Relaxed structures: Ti2Pt2S6TeSe

In Ti2Pt2S6TeSe, every Ti atom was replaced by V, Zr, Sn or Hf. Each began in the structure of Ti2Pt2S6TeSe, and the atoms and the lattice relaxed within its symmetry.

V2Pt2S6TeSe (P1), spin-polarized, relaxed in rVV10:
12
Lattice="-3.6229 -1.7615 -5.3135 -6.5692 1.7807 -0.1257 2.9364 3.5442 -5.1949" pbc="T T T"
S -2.706 1.801 -9.357
V -2.332 0.016 -7.709
V -2.375 3.549 -7.638
S -4.556 3.542 -7.069
S -4.486 0.016 -6.981
S -1.339 1.794 -6.393
Pt -3.596 1.804 -5.489
S -5.645 1.759 -4.158
Se -2.923 3.557 -3.808
Te -2.755 0.011 -3.688
S -4.282 1.774 -1.211
Pt -6.54 1.759 -0.302

Zr2Pt2S6TeSe (P1), relaxed in rVV10:
12
Lattice="-3.6517 -1.8505 -5.2262 -6.8786 1.866 0.0491 3.2188 3.7182 -5.2812" pbc="T T T"
S -2.555 1.874 -9.502
Zr -2.211 0.011 -7.677
Zr -2.289 3.722 -7.644
S -4.629 3.718 -6.885
S -4.535 0.014 -6.801
S -1.28 1.881 -6.2
Pt -3.623 1.885 -5.374
S -5.779 1.856 -4.22
Se -2.898 3.729 -3.779
Te -2.721 0.008 -3.645
S -4.504 1.855 -0.925
Pt -6.845 1.848 -0.1

Sn2Pt2S6TeSe (P1), relaxed in rVV10:
12
Lattice="-3.2985 -1.888 -5.3522 -6.5627 1.8952 0.2754 3.2617 3.786 -5.6311" pbc="T T T"
S -2.243 1.892 -9.946
Sn -1.782 3.786 -8.162
S -4.052 3.791 -6.91
S -3.978 0.007 -6.817
S -1.138 1.911 -6.444
Pt -3.309 1.91 -5.377
Pt -3.31 5.667 -5.381
S -5.499 1.901 -4.319
Se -2.539 3.788 -3.831
Te -2.37 0.004 -3.71
Sn 1.585 1.896 -2.812
S -4.402 1.882 -0.817

Hf2Pt2S6TeSe (P1), relaxed in rVV10:
12
Lattice="-3.6587 -1.8398 -5.2607 -6.8631 1.8572 0.0301 3.1953 3.6986 -5.2972" pbc="T T T"
S -2.596 1.868 -9.538
Hf -2.213 0.012 -7.75
Hf -2.301 3.704 -7.704
S -4.617 3.699 -6.922
S -4.513 0.014 -6.837
S -1.313 1.871 -6.258
Pt -3.636 1.877 -5.389
S -5.798 1.845 -4.241
Se -2.9 3.71 -3.794
Te -2.726 0.01 -3.666
S -4.512 1.848 -0.968
Pt -6.834 1.839 -0.099

Hf2Pt2S6TeSe (P1), held on the lattice of Ti2Pt2S6TeSe, relaxed in r2SCAN+D3(BJ):
12
Lattice="-3.6667 -1.7565 -5.2359 -6.6582 1.767 -0.1168 2.9862 3.5255 -5.1235" pbc="T T T"
S -2.78 1.775 -9.395
Hf -2.312 0.008 -7.632
Hf -2.389 3.527 -7.597
S -4.584 0.013 -6.771
S -4.675 3.521 -6.85
S -1.352 1.78 -6.173
Pt -3.641 1.785 -5.373
S -5.765 1.758 -4.271
Se -2.865 3.534 -3.805
Te -2.69 0.006 -3.682
S -4.344 1.758 -1.054
Pt -6.635 1.751 -0.256

Hf2Pt2S6TeSe (P1), held on the lattice of Ti2Pt2S6TeSe, relaxed in rVV10:
12
Lattice="-3.6355 -1.7832 -5.2878 -6.6687 1.7982 -0.0725 3.0257 3.5836 -5.2213" pbc="T T T"
S -2.734 1.805 -9.506
Hf -2.267 0.012 -7.716
Hf -2.346 3.587 -7.686
S -4.669 3.58 -6.955
S -4.574 0.017 -6.869
S -1.283 1.812 -6.256
Pt -3.613 1.816 -5.433
S -5.759 1.79 -4.286
Se -2.821 3.594 -3.824
Te -2.643 0.008 -3.699
S -4.316 1.789 -1.041
Pt -6.646 1.782 -0.219
